Relaxed structures: HfGeSi4N8

In HfGeSi4N8, every Hf atom was replaced by C, Zr or Pb. Each began in the structure of HfGeSi4N8, and the atoms and the lattice relaxed within its symmetry.

HfGeSi4N8 (R3m), relaxed in TPSS (VASP):
{"group": "R3m", "cell": {"a": 5.703, "c": 14.212}, "sites": [["Ge", "3a", 0, 0, 0.0051], ["Hf", "3a", 0, 0, 0.6213], ["N", "3a", 0, 0, 0.384], ["N", "3a", 0, 0, 0.8638], ["N", "9b", 0.0163, 0.5082, 0.3876], ["N", "9b", 0.1667, 0.3334, 0.1991], ["Si", "3a", 0, 0, 0.2435], ["Si", "9b", 0.1681, 0.3362, 0.4574]]}

ZrGeSi4N8 (R3m), relaxed in LDA (VASP):
{"group": "R3m", "cell": {"a": 5.667, "c": 14.119}, "sites": [["Ge", "3a", 0, 0, 0.0054], ["N", "3a", 0, 0, 0.3837], ["N", "3a", 0, 0, 0.8645], ["N", "9b", 0.0013, 0.5006, 0.8652], ["N", "9b", 0.0152, 0.5076, 0.3881], ["Si", "3a", 0, 0, 0.2439], ["Si", "9b", 0.1683, 0.3365, 0.4574], ["Zr", "3a", 0, 0, 0.6203]]}

PbGeSi4N8 (R3m), relaxed in LDA (VASP):
{"group": "R3m", "cell": {"a": 5.673, "c": 14.354}, "sites": [["Ge", "3a", 0, 0, 0.006], ["N", "3a", 0, 0, 0.3798], ["N", "3a", 0, 0, 0.8667], ["N", "9b", 0.0128, 0.5064, 0.3909], ["N", "9b", 0.1673, 0.3347, 0.1945], ["Pb", "3a", 0, 0, 0.6244], ["Si", "3a", 0, 0, 0.2422], ["Si", "9b", 0.167, 0.3341, 0.4582]]}

PbGeSi4N8 (R3m), relaxed in TPSS (VASP):
{"group": "R3m", "cell": {"a": 5.722, "c": 14.529}, "sites": [["Ge", "3a", 0, 0, 0.0065], ["N", "3a", 0, 0, 0.381], ["N", "3a", 0, 0, 0.8659], ["N", "9b", 0.0131, 0.5065, 0.3913], ["N", "9b", 0.1669, 0.3338, 0.1943], ["Pb", "3a", 0, 0, 0.6243], ["Si", "3a", 0, 0, 0.241], ["Si", "9b", 0.1671, 0.3342, 0.4582]]}
